MnAl5 (P-62m)

The starting structure is a calculated one from the Alexandria database (agm003195634).

Method
We optimised the atoms and lattice with plane-wave r2SCAN in our DFT code, keeping the symmetry. For comparison we relaxed it with PBEsol (our DFT code), the machine-learned potential PET-OMat-S and LDA (Quantum ESPRESSO).

Computing times, on virtual CPUs of a shared AMD EPYC server
Method | k-points | One run
r2SCAN (our DFT code) | 6×6×5 | 14 s on 1 CPU
r2SCAN (VASP) | 6×6×5 | not given
PBEsol (our DFT code) | 6×6×5 | 12 s on 1 CPU
LDA (Quantum ESPRESSO) | 6×6×5 | not given
SCAN (VASP) | 6×6×5 | not given
MN12-SX (VASP) | 3×3×3 | not given
PET-OMat-S | n/a | under 1 s on 1 CPU
PBEsol+DMFT (w2dynamics) | 12×14×14 | not given
One run is the wall time to compute the 6-atom cell from scratch, at fixed geometry with those k-points, plus any analysis of its bands, orbitals and charges, which differs between methods. DMFT's k-points and times are for primitive cells, which can have fewer atoms, and one run covers its bands and all the iterations of its loop.

The properties listed below are for a state with no moment on Mn. The formation energy's elemental references include antiferromagnetic fcc Mn.

Properties
Property | r2SCAN | PBEsol | PET-OMat-S | LDA
Formation energy (eV/atom) | −0.071 | −0.122 | −0.135 | −0.128
Volume per atom (Å³) | 14.05 | 14.12 | 14.44 | 13.74
Bulk modulus (GPa) | n/a | 121 | 106 | 126
Shear modulus (GPa) | n/a | 64 | 64 | 68
Debye temperature from elasticity (K) | n/a | 570 | 568 | 581
Highest TO phonon at Γ (cm⁻¹) | 428 | 422 | 415 | 430

It has no band gap in r2SCAN. Dynamical mean-field theory (PBEsol+DMFT in w2dynamics; U = 6 eV and J = 0.76 eV on Mn d) describes the paramagnet at 600 K. Such results depend on U and J. The paramagnet is a Fermi liquid. It has a mass enhancement of 1.4 and no large unscreened d moment.

Stability
At 0 K, r2SCAN finds no imaginary vibration at the zone centre.

Structure
The crystal is hexagonal (P-62m). Its primitive cell in JSON:
{"lattice_angstrom": [[-2.3288, 4.0335, 0.0], [-2.3288, -4.0335, 0.0], [0.0, 0.0, 4.4858]], "species": ["Al", "Al", "Al", "Al", "Al", "Mn"], "fractional": [[0.3333, 0.6667, 0.0], [0.6667, 0.3333, 0.0], [0.3162, 0.0, 0.5], [0.6838, 0.6838, 0.5], [0.0, 0.3162, 0.5], [0.0, 0.0, 0.0]]}